Relaxed structures: BaClBr

One point defect at a time was put into BaClBr: Br vacancy; Cl-on-Br antisite; Ba vacancy. The perfect cell has 24 atoms. Its lattice was held, and the atoms relaxed.

BaClBr (Pnma), relaxed in HSE06:
{"group": "Pnma", "cell": {"a": 8.093, "b": 5.026, "c": 10.248}, "sites": [["Ba", "4c", 0.2289, 0.25, 0.0898], ["Br", "4c", 0.1378, 0.25, 0.4042], ["Cl", "4c", 0.0081, 0.75, 0.1447]]}

BaClBr (Pnma), relaxed in PBEsol:
{"group": "Pnma", "cell": {"a": 7.905, "b": 4.907, "c": 9.979}, "sites": [["Ba", "4c", 0.229, 0.25, 0.0976], ["Br", "4c", 0.1404, 0.25, 0.4119], ["Cl", "4c", 0.0036, 0.25, 0.8476]]}

BaClBr (Pnma), relaxed in r2SCAN+D4:
{"group": "Pnma", "cell": {"a": 7.992, "b": 4.953, "c": 10.024}, "sites": [["Ba", "4c", 0.2297, 0.25, 0.1016], ["Br", "4c", 0.1418, 0.25, 0.416], ["Cl", "4c", 0.0095, 0.25, 0.8435]]}

A neutral Br vacancy in BaClBr (Pnma), 24-atom cell, spin-polarized, relaxed in HSE06:
23
Lattice="-8.0934 5.0261 0 8.0934 5.0261 0 0 -5.0261 -10.2479" pbc="T T T"
Ba -1.853 -1.275 -9.368
Ba -1.853 3.788 -9.368
Br -5.139 -1.281 -9.291
Br 2.954 -1.232 -9.291
Cl -0.085 -3.77 -8.81
Cl -0.051 1.257 -8.833
Cl 3.967 1.257 -6.58
Cl -4.12 1.257 -6.547
Br -1.132 -1.243 -6.11
Br -1.132 3.756 -6.11
Ba 2.193 -1.262 -6.034
Ba 2.193 3.775 -6.034
Ba -2.204 6.283 -4.201
Br 1.086 6.283 -4.151
Ba -2.182 1.257 -4.112
Br 1.127 1.257 -4.149
Cl -3.997 3.736 -3.574
Cl 4.097 3.803 -3.574
Cl 0.054 3.744 -1.521
Cl 0.054 8.821 -1.521
Br -2.931 6.283 -0.991
Ba 1.907 6.283 -0.962
Ba 1.865 1.257 -0.94

A neutral Br vacancy in BaClBr (Pnma), 24-atom cell, spin-polarized, relaxed in PBEsol:
23
Lattice="-7.9051 4.9075 0 7.9051 4.9075 0 0 -4.9075 -9.979" pbc="T T T"
Br -5.025 -1.266 -9.132
Br 2.88 -1.187 -9.132
Ba -1.799 -1.27 -9.047
Ba -1.799 3.724 -9.047
Cl 0.057 -3.681 -8.475
Cl 0.036 1.227 -8.549
Cl 3.963 1.227 -6.506
Cl -3.939 1.227 -6.395
Ba 2.139 -1.242 -5.958
Ba 2.139 3.696 -5.958
Br -1.142 -1.191 -5.866
Br -1.142 3.645 -5.866
Br 1.146 1.227 -4.121
Br 1.043 6.134 -4.126
Ba -2.181 6.134 -4.03
Ba -2.107 1.227 -3.853
Cl -4.015 3.634 -3.378
Cl 3.89 3.727 -3.378
Cl -0.056 3.61 -1.568
Cl -0.056 8.659 -1.568
Ba 1.858 1.227 -0.99
Ba 1.858 6.134 -1.039
Br -2.811 6.134 -0.885

A neutral Br vacancy in BaClBr (Pnma), 24-atom cell, spin-polarized, relaxed in r2SCAN:
23
Lattice="-8.0433 4.9832 0 8.0433 4.9832 0 0 -4.9832 -10.0998" pbc="T T T"
Br -5.109 -1.282 -9.252
Br 2.935 -1.209 -9.252
Ba -1.831 -1.3 -9.156
Ba -1.831 3.791 -9.156
Cl 0.089 -3.737 -8.56
Cl 0.051 1.246 -8.648
Cl 4.037 1.246 -6.588
Cl -4.012 1.246 -6.477
Ba 2.164 -1.265 -6.043
Ba 2.164 3.756 -6.043
Br -1.176 -1.208 -5.927
Br -1.176 3.699 -5.927
Br 1.168 1.246 -4.187
Br 1.056 6.229 -4.18
Ba -2.218 6.229 -4.074
Ba -2.144 1.246 -3.874
Cl -4.106 3.689 -3.403
Cl 3.938 3.786 -3.403
Cl -0.064 3.654 -1.597
Cl -0.064 8.804 -1.597
Ba 1.915 6.229 -1.059
Ba 1.908 1.246 -1.018
Br -2.847 6.229 -0.888

A neutral Br vacancy in BaClBr (Pnma), 24-atom cell, spin-polarized, relaxed in r2SCAN+D4:
23
Lattice="-7.9924 4.9532 0 7.9924 4.9532 0 0 -4.9532 -10.0235" pbc="T T T"
Br -5.077 -1.28 -9.218
Br 2.915 -1.197 -9.218
Ba -1.82 -1.311 -9.059
Ba -1.82 3.788 -9.059
Cl 0.089 1.238 -8.571
Cl 0.148 -3.715 -8.442
Cl 4.046 1.238 -6.595
Cl -3.963 1.238 -6.426
Ba 2.143 -1.27 -6.033
Ba 2.143 3.747 -6.033
Br -1.184 -1.183 -5.85
Br -1.184 3.659 -5.85
Br 1.204 1.238 -4.192
Br 1.019 6.191 -4.173
Ba -2.233 6.191 -4.035
Ba -2.091 1.238 -3.753
Cl -4.124 3.644 -3.325
Cl 3.868 3.786 -3.325
Cl -0.12 3.578 -1.625
Cl -0.12 8.805 -1.625
Ba 1.919 6.191 -1.095
Ba 1.922 1.238 -1.039
Br -2.796 6.191 -0.857

A neutral Cl-on-Br antisite in BaClBr (Pnma), 24-atom cell, relaxed in HSE06:
24
Lattice="-8.0934 5.0261 0 8.0934 5.0261 0 0 -5.0261 -10.2479" pbc="T T T"
Ba -1.83 -1.29 -9.389
Ba -1.83 3.803 -9.389
Br -5.125 -1.252 -9.266
Br 2.968 -1.261 -9.266
Cl -0.033 -3.77 -8.789
Cl -0.047 1.257 -8.827
Cl 3.936 1.257 -6.59
Cl -4.147 1.257 -6.522
Br -1.16 -1.238 -6.119
Br -1.16 3.751 -6.119
Ba 2.164 -1.264 -6.033
Ba 2.164 3.777 -6.033
Ba -2.218 6.283 -4.227
Ba -2.223 1.257 -4.106
Br 1.085 1.257 -4.149
Br 1.072 6.283 -4.134
Cl -4.024 3.763 -3.584
Cl 4.069 3.776 -3.584
Cl 0.108 3.753 -1.505
Cl 0.108 8.813 -1.505
Br -2.893 6.283 -1.004
Cl 5.169 6.283 -0.953
Ba 1.904 1.257 -0.948
Ba 1.944 6.283 -0.934

A neutral Cl-on-Br antisite in BaClBr (Pnma), 24-atom cell, relaxed in PBEsol:
24
Lattice="-7.9051 4.9075 0 7.9051 4.9075 0 0 -4.9075 -9.979" pbc="T T T"
Ba -1.789 -1.269 -9.069
Br -5.032 -1.224 -9.098
Br 2.873 -1.23 -9.098
Ba -1.789 3.723 -9.069
Cl 0.064 -3.681 -8.477
Cl 0.034 1.227 -8.533
Cl 3.937 1.227 -6.501
Cl -3.962 1.227 -6.401
Ba 2.117 -1.239 -5.953
Ba 2.117 3.693 -5.953
Br -1.155 -1.199 -5.885
Br -1.155 3.652 -5.885
Br 1.099 1.227 -4.121
Br 1.056 6.134 -4.101
Ba -2.173 6.134 -4.047
Ba -2.147 1.227 -3.903
Cl -4.021 3.668 -3.406
Cl 3.884 3.693 -3.406
Cl 0.004 3.649 -1.548
Cl 0.004 8.62 -1.548
Ba 1.87 1.227 -1.003
Ba 1.896 6.134 -0.996
Br -2.8 6.134 -0.901
Cl 5.063 6.134 -0.846

A neutral Cl-on-Br antisite in BaClBr (Pnma), 24-atom cell, relaxed in r2SCAN:
24
Lattice="-8.0433 4.9832 0 8.0433 4.9832 0 0 -4.9832 -10.0998" pbc="T T T"
Ba -1.825 -1.29 -9.166
Br -5.122 -1.245 -9.224
Br 2.921 -1.247 -9.224
Ba -1.825 3.781 -9.166
Cl 0.077 -3.737 -8.567
Cl 0.052 1.246 -8.627
Cl 4.023 1.246 -6.591
Cl -4.021 1.246 -6.488
Ba 2.152 -1.26 -6.039
Ba 2.152 3.752 -6.039
Br -1.178 -1.218 -5.943
Br -1.178 3.709 -5.943
Br 1.131 1.246 -4.186
Br 1.071 6.229 -4.164
Ba -2.21 6.229 -4.085
Ba -2.172 1.246 -3.935
Cl -4.105 3.717 -3.432
Cl 3.939 3.758 -3.432
Cl -0.017 3.695 -1.578
Cl -0.017 8.763 -1.578
Ba 1.906 1.246 -1.025
Ba 1.933 6.229 -1.024
Br -2.845 6.229 -0.899
Cl 5.157 6.229 -0.842

A neutral Cl-on-Br antisite in BaClBr (Pnma), 24-atom cell, relaxed in r2SCAN+D4:
24
Lattice="-7.9924 4.9532 0 7.9924 4.9532 0 0 -4.9532 -10.0235" pbc="T T T"
Br -5.099 -1.237 -9.183
Br 2.894 -1.24 -9.183
Ba -1.817 -1.286 -9.066
Ba -1.817 3.762 -9.066
Cl 0.111 -3.715 -8.465
Cl 0.082 1.238 -8.532
Cl 4.035 1.238 -6.584
Cl -3.962 1.238 -6.465
Ba 2.139 -1.257 -6.024
Ba 2.139 3.734 -6.024
Br -1.177 -1.205 -5.869
Br -1.177 3.682 -5.869
Br 1.145 1.238 -4.186
Br 1.063 6.191 -4.16
Ba -2.202 6.191 -4.033
Ba -2.141 1.238 -3.865
Cl -4.111 3.687 -3.374
Cl 3.881 3.743 -3.374
Cl -0.058 3.659 -1.599
Cl -0.058 8.724 -1.599
Ba 1.9 1.238 -1.045
Ba 1.919 6.191 -1.047
Br -2.814 6.191 -0.866
Cl 5.125 6.191 -0.802

A neutral Ba vacancy in BaClBr (Pnma), 24-atom cell, relaxed in HSE06:
23
Lattice="-8.0934 5.0261 0 8.0934 5.0261 0 0 -5.0261 -10.2479" pbc="T T T"
Ba -1.651 -1.317 -9.375
Ba -1.651 3.83 -9.375
Br -4.978 -1.301 -9.281
Br 3.115 -1.212 -9.281
Cl 0.16 1.257 -8.86
Cl 0.161 -3.77 -8.585
Cl -4.081 1.257 -6.732
Cl 4.156 1.257 -6.447
Ba 2.422 -1.373 -6.098
Ba 2.422 3.886 -6.098
Br -0.952 -1.247 -5.848
Br -0.952 3.76 -5.848
Br -0.875 1.257 -5.55
Br 1.123 6.283 -4.23
Ba -2.271 6.283 -3.838
Cl 3.441 3.15 -3.318
Cl -4.652 4.389 -3.318
Cl 0.23 3.779 -1.502
Cl 0.23 8.786 -1.502
Br -2.703 1.257 -0.965
Ba 2.045 1.257 -1.02
Ba 2.129 6.283 -1.038
Br -2.767 6.283 -0.738

A neutral Ba vacancy in BaClBr (Pnma), 24-atom cell, relaxed in PBEsol:
23
Lattice="-7.9051 4.9075 0 7.9051 4.9075 0 0 -4.9075 -9.979" pbc="T T T"
Br -4.977 -1.277 -9.123
Br 2.928 -1.177 -9.123
Ba -1.675 -1.257 -9.015
Ba -1.675 3.711 -9.015
Cl 0.168 1.227 -8.588
Cl 0.185 -3.681 -8.334
Cl -3.825 1.227 -6.72
Cl 4.282 1.227 -6.295
Ba 2.443 -1.314 -5.993
Ba 2.443 3.767 -5.993
Br -0.871 -1.276 -5.634
Br -0.871 3.729 -5.634
Br -0.758 1.227 -5.3
Br 1.25 6.134 -4.209
Ba -2.066 6.134 -3.534
Cl 3.351 3.072 -3.195
Cl -4.554 4.289 -3.195
Cl 0.015 3.84 -1.579
Cl 0.015 8.428 -1.579
Ba 1.809 1.227 -1.109
Ba 2.09 6.134 -1.085
Br -2.589 1.227 -0.911
Br -2.883 6.134 -0.571

A neutral Ba vacancy in BaClBr (Pnma), 24-atom cell, relaxed in r2SCAN:
23
Lattice="-8.0433 4.9832 0 8.0433 4.9832 0 0 -4.9832 -10.0998" pbc="T T T"
Br -5.067 -1.296 -9.249
Br 2.976 -1.195 -9.249
Ba -1.711 -1.272 -9.112
Ba -1.711 3.764 -9.112
Cl 0.181 1.246 -8.652
Cl 0.193 -3.737 -8.417
Cl -3.874 1.246 -6.817
Cl 4.362 1.246 -6.41
Ba 2.479 -1.339 -6.087
Ba 2.479 3.83 -6.087
Br -0.898 -1.27 -5.664
Br -0.898 3.761 -5.664
Br -0.778 1.246 -5.307
Br 1.287 6.229 -4.273
Ba -2.096 6.229 -3.587
Cl 3.405 3.118 -3.255
Cl -4.639 4.357 -3.255
Cl 0.012 3.905 -1.593
Cl 0.012 8.553 -1.593
Ba 1.839 1.246 -1.132
Ba 2.132 6.229 -1.109
Br -2.63 1.246 -0.919
Br -2.919 6.229 -0.585

A neutral Ba vacancy in BaClBr (Pnma), 24-atom cell, relaxed in r2SCAN+D4:
23
Lattice="-7.9924 4.9532 0 7.9924 4.9532 0 0 -4.9532 -10.0235" pbc="T T T"
Br -5.05 -1.287 -9.215
Br 2.942 -1.19 -9.215
Ba -1.71 -1.255 -9.002
Ba -1.71 3.732 -9.002
Cl 0.209 1.238 -8.536
Cl 0.216 -3.715 -8.315
Cl -3.813 1.238 -6.801
Cl 4.373 1.238 -6.405
Ba 2.455 -1.319 -6.074
Ba 2.455 3.796 -6.074
Br -0.904 -1.268 -5.584
Br -0.904 3.745 -5.584
Br -0.774 1.238 -5.201
Br 1.307 6.191 -4.271
Ba -2.053 6.191 -3.522
Cl 3.373 3.106 -3.237
Cl -4.619 4.323 -3.237
Cl -0.026 3.925 -1.6
Cl -0.026 8.458 -1.6
Ba 1.779 1.238 -1.158
Ba 2.147 6.191 -1.138
Br -2.566 1.238 -0.918
Br -2.926 6.191 -0.555
